Relaxed structures: MgGeN2

Films of MgGeN2 with (11-20) faces were cut to different thicknesses. Each has the bulk's composition, and bare surfaces. Indices refer to the conventional cell of the ordered crystal (P3m1). The in-plane lattice was held at the bulk's, and all atoms relaxed.

The (11-20) surface of MgGeN2 (P3m1), 12.8 Å film, relaxed in PBEsol:
32
Lattice="5.3723 0 0 0 5.5586 0 0 0 24.2316" pbc="T T F"
N 0.898 2.716 6.223
Mg 0.06 4.529 6.453
Ge 2.5 2.969 6.828
N 3.462 4.502 6.85
Mg 0.081 1.842 7.945
N 0.824 5.545 7.969
Ge 2.601 5.553 8.13
N 3.309 1.823 8.182
N 0.769 2.78 9.609
Mg 0.048 4.664 9.638
Ge 2.539 2.798 9.762
N 3.258 4.653 9.799
N 0.733 0.017 11.299
Ge 2.505 0.013 11.323
Mg 0.031 1.894 11.279
N 3.244 1.875 11.324
N 0.733 2.797 12.932
Ge 2.505 2.793 12.908
N 3.244 4.655 12.908
Mg 0.031 4.673 12.952
N 3.258 1.874 14.433
Ge 2.539 0.018 14.469
N 0.769 0.001 14.623
Mg 0.048 1.885 14.594
N 3.309 4.603 16.05
Ge 2.601 2.774 16.102
N 0.824 2.765 16.263
Mg 0.081 4.622 16.287
Ge 2.5 0.19 17.404
N 3.462 1.723 17.382
Mg 0.06 1.75 17.779
N 0.898 5.495 18.009

The (11-20) surface of MgGeN2 (P3m1), 16.0 Å film, relaxed in PBEsol:
40
Lattice="5.3723 0 0 0 5.5586 0 0 0 27.4406" pbc="T T F"
N 0.928 2.706 6.216
Mg 0.085 4.518 6.446
Ge 2.522 2.962 6.841
N 3.493 4.489 6.873
Mg 0.1 1.834 7.934
N 0.846 5.539 7.957
Ge 2.619 5.545 8.142
N 3.329 1.812 8.198
N 0.786 2.776 9.593
Mg 0.057 4.655 9.617
Ge 2.551 2.791 9.778
N 3.269 4.646 9.818
N 0.736 0.016 11.269
Ge 2.504 0.009 11.341
Mg 0.036 1.887 11.254
N 3.25 1.872 11.354
N 0.728 2.804 12.894
Ge 2.494 2.804 12.927
Mg 0.014 4.673 12.908
N 3.23 4.66 12.942
N 0.728 0.025 14.547
Ge 2.494 0.024 14.513
Mg 0.014 1.894 14.533
N 3.23 1.881 14.499
Ge 2.504 2.789 16.1
N 3.25 4.652 16.086
N 0.736 2.796 16.171
Mg 0.036 4.666 16.187
N 3.269 1.867 17.623
Ge 2.551 0.012 17.663
Mg 0.057 1.876 17.824
N 0.786 5.555 17.847
N 3.329 4.592 19.242
Ge 2.619 2.765 19.299
N 0.846 2.759 19.484
Mg 0.1 4.613 19.506
Ge 2.522 0.182 20.599
N 3.493 1.71 20.568
Mg 0.085 1.738 20.994
N 0.928 5.486 21.224
